Relaxed structures: LuIn3

Biaxial strain was applied to LuIn3 in the (001) plane. Positive strain is tensile. The atoms and the rest of the lattice relaxed, so that the only stress is the imposed one.

LuIn3 (Pm-3m), relaxed in rev-vdW-DF2 (VASP):
{"group": "Pm-3m", "cell": {"a": 4.572}, "sites": [["In", "3c", 0, 0.5, 0.5], ["Lu", "1a", 0, 0, 0]]}

LuIn3 (Pm-3m), relaxed in PBE+D3 (CP2K):
{"group": "Pm-3m", "cell": {"a": 4.571}, "sites": [["In", "3c", 0, 0.5, 0.5], ["Lu", "1a", 0, 0, 0]]}

LuIn3 (Pm-3m), -1.2% biaxial strain in the (001) plane, relaxed in PBEsol (GPAW):
{"group": "P4/mmm", "cell": {"a": 4.456, "c": 4.556}, "sites": [["In", "1c", 0.5, 0.5, 0], ["In", "2e", 0, 0.5, 0.5], ["Lu", "1a", 0, 0, 0]]}

LuIn3 (Pm-3m), -1.2% biaxial strain in the (001) plane, relaxed in PBE+D3 (CP2K):
{"group": "P4/mmm", "cell": {"a": 4.517, "c": 4.613}, "sites": [["In", "1c", 0.5, 0.5, 0], ["In", "2e", 0, 0.5, 0.5], ["Lu", "1a", 0, 0, 0]]}

LuIn3 (Pm-3m), -2.4% biaxial strain in the (001) plane, relaxed in PBEsol (GPAW):
{"group": "P4/mmm", "cell": {"a": 4.402, "c": 4.595}, "sites": [["In", "1c", 0.5, 0.5, 0], ["In", "2e", 0, 0.5, 0.5], ["Lu", "1a", 0, 0, 0]]}

LuIn3 (Pm-3m), -2.4% biaxial strain in the (001) plane, relaxed in PBE+D3 (CP2K):
{"group": "P4/mmm", "cell": {"a": 4.462, "c": 4.648}, "sites": [["In", "1c", 0.5, 0.5, 0], ["In", "2e", 0, 0.5, 0.5], ["Lu", "1a", 0, 0, 0]]}

LuIn3 (Pm-3m), -3.6% biaxial strain in the (001) plane, relaxed in PBEsol (GPAW):
{"group": "P4/mmm", "cell": {"a": 4.348, "c": 4.646}, "sites": [["In", "1c", 0.5, 0.5, 0], ["In", "2e", 0, 0.5, 0.5], ["Lu", "1a", 0, 0, 0]]}

LuIn3 (Pm-3m), -3.6% biaxial strain in the (001) plane, relaxed in rev-vdW-DF2 (VASP):
{"group": "P4/mmm", "cell": {"a": 4.407, "c": 4.703}, "sites": [["In", "1c", 0.5, 0.5, 0], ["In", "2e", 0, 0.5, 0.5], ["Lu", "1a", 0, 0, 0]]}

LuIn3 (Pm-3m), -3.6% biaxial strain in the (001) plane, relaxed in r2SCAN (VASP):
{"group": "P4/mmm", "cell": {"a": 4.403, "c": 4.694}, "sites": [["In", "1c", 0.5, 0.5, 0], ["In", "2e", 0, 0.5, 0.5], ["Lu", "1a", 0, 0, 0]]}

LuIn3 (Pm-3m), -3.6% biaxial strain in the (001) plane, relaxed in PBE+D3 (CP2K):
{"group": "P4/mmm", "cell": {"a": 4.407, "c": 4.695}, "sites": [["In", "1c", 0.5, 0.5, 0], ["In", "2e", 0, 0.5, 0.5], ["Lu", "1a", 0, 0, 0]]}

LuIn3 (Pm-3m), -3.6% biaxial strain in the (001) plane, other dimensions held, relaxed in PBEsol (GPAW):
{"group": "P4/mmm", "cell": {"a": 4.348, "c": 4.51}, "sites": [["In", "1c", 0.5, 0.5, 0], ["In", "2e", 0, 0.5, 0.5], ["Lu", "1a", 0, 0, 0]]}

LuIn3 (Pm-3m), -3.6% biaxial strain in the (001) plane, other dimensions held, relaxed in PBE+D3 (CP2K):
{"group": "P4/mmm", "cell": {"a": 4.407, "c": 4.571}, "sites": [["In", "1c", 0.5, 0.5, 0], ["In", "2e", 0, 0.5, 0.5], ["Lu", "1a", 0, 0, 0]]}
